Crystal record: Sc2Ge2Se5 (P-3m1)

Sc2Ge2Se5 was built from Sc2Ge2Te5 (P-3m1; itself made from Ge2Sb2Te5 by substitution) by replacing Te by Se.

Method
Structure relaxed by rVV10 in our DFT code. Also run on that structure: the hybrid HSE06 (VASP). Relaxed separately: r2SCAN+rVV10 (our DFT code).

Computing times, on virtual CPUs of a shared Intel Xeon (Granite Rapids) server
Method | k-points | One run
rVV10 (our DFT code) | 8×8×2 | 53 s on 1 CPU
r2SCAN+rVV10 (our DFT code) | 8×8×2 | 34 s on 1 CPU
HSE06 (VASP) | 4×4×1 | not given
One run is the wall time to compute the 9-atom cell from scratch, at fixed geometry with those k-points, plus any analysis of its bands, orbitals and charges, which differs between methods.

The geometry comes from the rVV10 functional, which tends to make lattice constants too large, by up to about 3%.

Structure
The crystal is trigonal (P-3m1). Its primitive cell in JSON:
{"lattice_angstrom": [[3.9709, 0.0, 0.0], [-1.9854, 3.4389, 0.0], [0.0, 0.0, 16.0679]], "species": ["Sc", "Sc", "Ge", "Ge", "Se", "Se", "Se", "Se", "Se"], "fractional": [[0.0, 0.0, 0.6776], [0.0, 0.0, 0.3224], [0.3333, 0.6667, 0.8957], [0.6667, 0.3333, 0.1043], [0.0, 0.0, 0.0], [0.6667, 0.3333, 0.7888], [0.3333, 0.6667, 0.2112], [0.3333, 0.6667, 0.5963], [0.6667, 0.3333, 0.4037]]}

Stability
At 0 K, rVV10 finds it unstable, with imaginary vibration at the zone centre (down to 29i cm⁻¹), though local-orbital LDA in the program CP2K finds no imaginary vibration at the zone centre.

Properties
Property | rVV10 | HSE06 | r2SCAN+rVV10
Band gap (eV) | 0.84 | 1.27 | 0.94
Formation energy (eV/atom) | −1.006 | n/a | −1.119
Volume per atom (Å³) | 24.38 | n/a | 23.33
Bulk modulus (GPa) | 42 | n/a | n/a
Harmonic-mean electron mass (m_e) | 0.237 | n/a | 0.284

In rVV10 the gap is direct; the valence edge is mainly Se p.